Computed properties of NbV2 (P63/mmc)

The starting structure is a calculated one from the Open Quantum Materials Database.

Our DFT code relaxed the cell in r2SCAN, with our DFT code's soft PAW datasets, plane waves to 500 eV, Gaussian smearing of 0.1 eV. A copy was also relaxed with PBEsol (our DFT code), the machine-learned potential MACE-MPA-0 and the hybrid HSE06 (our DFT code).

Computing times, on virtual CPUs of a shared AMD EPYC server
Method | k-points | One run
r2SCAN (our DFT code) | 8×8×4 | 63 s on 1 CPU
r2SCAN (VASP) | 8×8×4 | not given
PBEsol (our DFT code) | 8×8×4 | 33 s on 1 CPU
MVS (VASP) | 8×8×4 | not given
r2SCAN (our DFT code, second run) | 8×8×4 | 78 s on 1 CPU
HSE06 (our DFT code) | 8×8×4 | 75 s on 8 CPUs
MACE-MPA-0 | n/a | under 1 s on 1 CPU
One run is the wall time to compute the 12-atom cell from scratch, at fixed geometry with those k-points, plus any analysis of its bands, orbitals and charges, which differs between methods.

HSE06 tends to make a metal's bands too wide and its moments too large, so a GGA is often nearer to measurement. The density of states is a broadened average over interpolated bands, and can be 20% or more from the value at the Fermi level itself.

The crystal is hexagonal (P63/mmc). Its primitive cell in extended XYZ format, in Å:
12
Lattice="5.0929 0 0 -2.5465 4.4106 0 0 0 8.0515" pbc="T T T"
V 0 0 0
V 0 0 4.026
V 2.546 2.917 2.013
V 0 1.493 6.039
V -1.253 3.664 6.039
V 3.8 0.747 2.013
V 1.293 0.747 2.013
V 1.253 3.664 6.039
Nb 0 2.94 0.495
Nb 2.546 1.47 7.556
Nb 2.546 1.47 4.521
Nb 0 2.94 3.53

Formation energy (eV/atom): r2SCAN gives −0.066, PBEsol gives −0.054, MACE-MPA-0 gives −0.058, HSE06 gives −0.104
Bulk modulus (GPa): PBEsol gives 199, MACE-MPA-0 gives 184, HSE06 gives 211
Density of states within 0.4 eV of E_F (states/eV per atom): r2SCAN gives 1.01, PBEsol gives 1.01, HSE06 gives 0.71
Shear modulus (GPa): PBEsol gives 46, MACE-MPA-0 gives 69, HSE06 gives 40

At 0 K, PBEsol finds no imaginary vibration at the zone centre.